Relaxed structures: GeSi2

Films of GeSi2 with (001) faces were cut to different thicknesses. Hydrogen caps every broken bond. Indices refer to the conventional cell of the ordered crystal (C2/c). On the hexagonal axes of the simpler crystal in which Si and Ge aren't told apart, (001) is of the type {0001}. The in-plane lattice was held at the bulk's, and all atoms relaxed.

GeSi2 (C2/c), relaxed in PBE (GPAW):
{"group": "C2/c", "cell": {"a": 11.75, "b": 6.787, "c": 7.568, "beta": 121.2}, "sites": [["Ge", "8f", 0.1074, 0.0868, 0.5627], ["Si", "8f", 0.0614, 0.4233, 0.4348], ["Si", "8f", 0.233, 0.0865, 0.9392]]}

The (001) surface of GeSi2 (C2/c), 6.5 Å film, hydrogen-capped, relaxed in PBE (GPAW):
18
Lattice="6.7847 0.0002 0 -3.3903 5.8769 0 0 0 20.1684" pbc="T T F"
H 2.847 2.976 6.528
H -0.545 0.946 6.592
H -0.61 4.899 6.592
Si -0.53 0.974 8.098
Ge 2.813 2.976 8.094
Si -0.593 4.871 8.098
Si 0.524 2.94 8.847
Ge 3.974 0.947 8.888
Si -2.809 4.933 8.894
Si 3.972 0.948 11.321
Ge 0.522 2.941 11.281
Si -2.811 4.934 11.274
Si 6.203 0.946 12.07
Ge 2.86 2.949 12.074
Si -0.593 4.93 12.07
H 6.236 0.945 13.576
H 2.843 2.978 13.641
H -0.611 4.903 13.576

The (001) surface of GeSi2 (C2/c), 9.7 Å film, hydrogen-capped, relaxed in PBE (GPAW):
24
Lattice="6.7847 0.0002 0 -3.3903 5.8769 0 0 0 23.4054" pbc="T T F"
H 2.844 2.994 6.528
H -0.528 0.94 6.59
H -0.624 4.887 6.597
Si -0.526 0.972 8.096
Ge 2.813 2.981 8.095
Si -0.597 4.869 8.103
Si 0.524 2.938 8.847
Ge 3.976 0.949 8.875
Si -2.811 4.934 8.907
Si 3.975 0.947 11.308
Ge 0.521 2.939 11.285
Si -2.811 4.937 11.289
Si 6.196 0.946 12.116
Ge 2.864 2.943 12.121
Si -0.59 4.935 12.097
Si 6.195 0.949 14.499
Ge -0.591 4.934 14.53
Si 2.86 2.945 14.558
Si 3.982 1.014 15.302
Ge 0.572 2.902 15.311
Si 3.911 4.911 15.309
H 4.009 0.996 16.809
H 3.913 4.943 16.816
H 0.541 2.889 16.878

The (001) surface of GeSi2 (C2/c), 12.9 Å film, hydrogen-capped, relaxed in PBE (GPAW):
30
Lattice="6.7847 0.0002 0 -3.3903 5.8769 0 0 0 26.6424" pbc="T T F"
H 2.844 2.998 6.53
H -0.525 0.938 6.587
H -0.628 4.886 6.597
Si -0.526 0.972 8.093
Ge 2.812 2.982 8.097
Si -0.599 4.869 8.104
Si 0.523 2.937 8.847
Ge 3.977 0.948 8.873
Si -2.811 4.936 8.91
Si 3.977 0.947 11.307
Ge 0.519 2.937 11.285
Si -2.813 4.94 11.294
Si 6.194 0.947 12.127
Ge 2.863 2.941 12.115
Si -0.588 4.936 12.092
Si 6.193 0.948 14.515
Ge -0.59 4.936 14.527
Si 2.862 2.943 14.551
Si 3.977 1.017 15.349
Si 3.911 4.905 15.336
Ge 0.577 2.903 15.357
Si 3.973 1.017 17.732
Si 0.576 2.906 17.796
Ge 3.912 4.905 17.769
Si 6.182 1.016 18.549
Si 2.809 2.9 18.539
Ge -0.529 4.912 18.546
H 2.839 2.883 20.045
H 6.152 1 20.056
H -0.531 4.948 20.113

The (001) surface of GeSi2 (C2/c), 16.2 Å film, hydrogen-capped, relaxed in PBE (GPAW):
36
Lattice="6.7847 0.0002 0 -3.3903 5.8769 0 0 0 29.8794" pbc="T T F"
H 2.841 3.001 6.53
H -0.523 0.938 6.586
H -0.63 4.883 6.597
Si -0.526 0.972 8.092
Ge 2.811 2.982 8.098
Si -0.6 4.868 8.104
Si 0.521 2.937 8.849
Ge 3.976 0.948 8.87
Si -2.812 4.936 8.911
Si 3.977 0.947 11.304
Ge 0.518 2.936 11.288
Si -2.814 4.94 11.295
Si 6.192 0.946 12.129
Ge 2.864 2.94 12.114
Si -0.588 4.938 12.092
Si 6.189 0.948 14.519
Si 2.864 2.94 14.55
Ge -0.588 4.939 14.528
Si 3.911 4.903 15.329
Si 3.976 1.019 15.361
Ge 0.578 2.905 15.351
Si 3.973 1.02 17.75
Si 0.578 2.906 17.788
Ge 3.911 4.904 17.765
Si 6.188 1.02 18.576
Si 2.804 2.903 18.585
Ge -0.528 4.907 18.592
Ge 6.189 1.019 21.009
Si 2.802 2.907 20.969
Si -0.531 4.907 21.031
Si 3.906 0.995 21.787
Si 0.59 2.976 21.776
Ge 3.964 4.861 21.782
H 3.903 1.028 23.293
H 0.62 2.961 23.282
H 3.934 4.843 23.349
